Relaxed structures: TaPt3Se8

One point defect at a time was put into TaPt3Se8: Pt-on-Se antisite (site 1 of 4); Se vacancy (site 2 of 4). The perfect cell has 36 atoms. Its lattice was held, and the atoms relaxed.

TaPt3Se8 (P-3m1), relaxed in r2SCAN+D3(BJ)-ATM:
{"group": "P-3m1", "cell": {"a": 3.664, "c": 23.029}, "sites": [["Pt", "1b", 0, 0, 0.5], ["Pt", "2c", 0, 0, 0.2568], ["Se", "2d", "1/3", "2/3", 0.1988], ["Se", "2d", "1/3", "2/3", 0.442], ["Se", "2d", "1/3", "2/3", 0.6853], ["Se", "2d", "1/3", "2/3", 0.9324], ["Ta", "1a", 0, 0, 0]]}

A neutral Pt-on-Se antisite (site 1 of 4) in TaPt3Se8 (P-3m1), 36-atom cell, relaxed in r2SCAN+D3(BJ):
{"group": "P31m", "cell": {"a": 6.344, "c": 22.631}, "sites": [["Pt", "1a", 0, 0, 0.936], ["Pt", "3c", 0, 0.3333, 0.5015], ["Pt", "3c", 0, 0.3334, 0.2547], ["Pt", "3c", 0, 0.3339, 0.7475], ["Se", "1a", 0, 0, 0.1957], ["Se", "1a", 0, 0, 0.4426], ["Se", "1a", 0, 0, 0.6889], ["Se", "2b", "1/3", "2/3", 0.1956], ["Se", "2b", "1/3", "2/3", 0.4425], ["Se", "2b", "1/3", "2/3", 0.6885], ["Se", "2b", "1/3", "2/3", 0.9254], ["Se", "3c", 0, 0.6667, 0.3136], ["Se", "3c", 0, 0.6668, 0.5605], ["Se", "3c", 0, 0.6711, 0.8068], ["Se", "3c", 0, 0.6719, 0.0641], ["Ta", "3c", 0, 0.3517, 0.9954]]}

A neutral Pt-on-Se antisite (site 1 of 4) in TaPt3Se8 (P-3m1), 36-atom cell, relaxed in rVV10:
{"group": "P31m", "cell": {"a": 6.495, "c": 22.254}, "sites": [["Pt", "1a", 0, 0, 0.0624], ["Pt", "3c", 0, 0.6659, 0.2564], ["Pt", "3c", 0, 0.6666, 0.7421], ["Pt", "3c", 0, 0.6666, 0.499], ["Se", "1a", 0, 0, 0.317], ["Se", "1a", 0, 0, 0.5601], ["Se", "1a", 0, 0, 0.8032], ["Se", "2b", "1/3", "2/3", 0.0761], ["Se", "2b", "1/3", "2/3", 0.3172], ["Se", "2b", "1/3", "2/3", 0.5601], ["Se", "2b", "1/3", "2/3", 0.8034], ["Se", "3c", 0, 0.3273, 0.9328], ["Se", "3c", 0, 0.3285, 0.1949], ["Se", "3c", 0, 0.3331, 0.4379], ["Se", "3c", 0, 0.3333, 0.6813], ["Ta", "3c", 0, 0.644, 0.0035]]}

A neutral Pt-on-Se antisite (site 1 of 4) in TaPt3Se8 (P-3m1), 36-atom cell, relaxed in r2SCAN+D3(BJ)-ATM:
{"group": "P31m", "cell": {"a": 6.347, "c": 23.029}, "sites": [["Pt", "1a", 0, 0, 0.0627], ["Pt", "3c", 0, 0.6661, 0.2512], ["Pt", "3c", 0, 0.6666, 0.7463], ["Pt", "3c", 0, 0.6667, 0.4986], ["Se", "1a", 0, 0, 0.309], ["Se", "1a", 0, 0, 0.5566], ["Se", "1a", 0, 0, 0.8044], ["Se", "2b", "1/3", "2/3", 0.0738], ["Se", "2b", "1/3", "2/3", 0.3093], ["Se", "2b", "1/3", "2/3", 0.5567], ["Se", "2b", "1/3", "2/3", 0.8044], ["Se", "3c", 0, 0.3281, 0.9371], ["Se", "3c", 0, 0.3295, 0.193], ["Se", "3c", 0, 0.3332, 0.4405], ["Se", "3c", 0, 0.3333, 0.6883], ["Ta", "3c", 0, 0.6478, 0.0047]]}

A neutral Se vacancy (site 2 of 4) in TaPt3Se8 (P-3m1), 36-atom cell, relaxed in r2SCAN+D3(BJ):
{"group": "P31m", "cell": {"a": 6.344, "c": 22.631}, "sites": [["Pt", "3c", 0, 0.6664, 0.5047], ["Pt", "3c", 0, 0.6666, 0.258], ["Pt", "3c", 0, 0.6728, 0.74], ["Se", "1a", 0, 0, 0.0654], ["Se", "1a", 0, 0, 0.317], ["Se", "1a", 0, 0, 0.5645], ["Se", "2b", "1/3", "2/3", 0.0648], ["Se", "2b", "1/3", "2/3", 0.3169], ["Se", "2b", "1/3", "2/3", 0.5633], ["Se", "2b", "1/3", "2/3", 0.7992], ["Se", "3c", 0, 0.3275, 0.6837], ["Se", "3c", 0, 0.3329, 0.9273], ["Se", "3c", 0, 0.3332, 0.4457], ["Se", "3c", 0, 0.3334, 0.1989], ["Ta", "3c", 0, 0.6683, 0.9961]]}

A neutral Se vacancy (site 2 of 4) in TaPt3Se8 (P-3m1), 36-atom cell, relaxed in rVV10:
{"group": "P31m", "cell": {"a": 6.495, "c": 22.254}, "sites": [["Pt", "3c", 0, 0.3276, 0.2605], ["Pt", "3c", 0, 0.3335, 0.7404], ["Pt", "3c", 0, 0.334, 0.4971], ["Se", "1a", 0, 0, 0.4345], ["Se", "1a", 0, 0, 0.6794], ["Se", "1a", 0, 0, 0.9315], ["Se", "2b", "1/3", "2/3", 0.1995], ["Se", "2b", "1/3", "2/3", 0.4365], ["Se", "2b", "1/3", "2/3", 0.6796], ["Se", "2b", "1/3", "2/3", 0.9327], ["Se", "3c", 0, 0.6666, 0.8016], ["Se", "3c", 0, 0.6666, 0.0737], ["Se", "3c", 0, 0.6674, 0.5581], ["Se", "3c", 0, 0.6749, 0.3189], ["Ta", "3c", 0, 0.3302, 0.0029]]}

A neutral Se vacancy (site 2 of 4) in TaPt3Se8 (P-3m1), 36-atom cell, relaxed in r2SCAN+D3(BJ)-ATM:
{"group": "P31m", "cell": {"a": 6.347, "c": 23.029}, "sites": [["Pt", "3c", 0, 0.3274, 0.2591], ["Pt", "3c", 0, 0.3333, 0.7433], ["Pt", "3c", 0, 0.3336, 0.4945], ["Se", "1a", 0, 0, 0.4359], ["Se", "1a", 0, 0, 0.6852], ["Se", "1a", 0, 0, 0.9362], ["Se", "2b", "1/3", "2/3", 0.2008], ["Se", "2b", "1/3", "2/3", 0.4368], ["Se", "2b", "1/3", "2/3", 0.6853], ["Se", "2b", "1/3", "2/3", 0.9367], ["Se", "3c", 0, 0.6666, 0.8014], ["Se", "3c", 0, 0.6668, 0.072], ["Se", "3c", 0, 0.6668, 0.5527], ["Se", "3c", 0, 0.6728, 0.3145], ["Ta", "3c", 0, 0.3318, 0.0042]]}
